Relaxed structures: MoP2

In MoP2, every Mo atom was replaced by Nb, Ta or W. Each began in the structure of MoP2, and the atoms and the lattice relaxed within its symmetry.

TaP2 (C2/m), held on the lattice of MoP2, relaxed in PBEsol (GPAW):
{"group": "C2/m", "cell": {"a": 8.448, "b": 3.128, "c": 7.452, "beta": 119.21}, "sites": [["P", "4i", 0.1007, 0.5, 0.9003], ["P", "4i", 0.1349, 0, 0.5219], ["Ta", "4i", 0.159, 0, 0.2003]]}
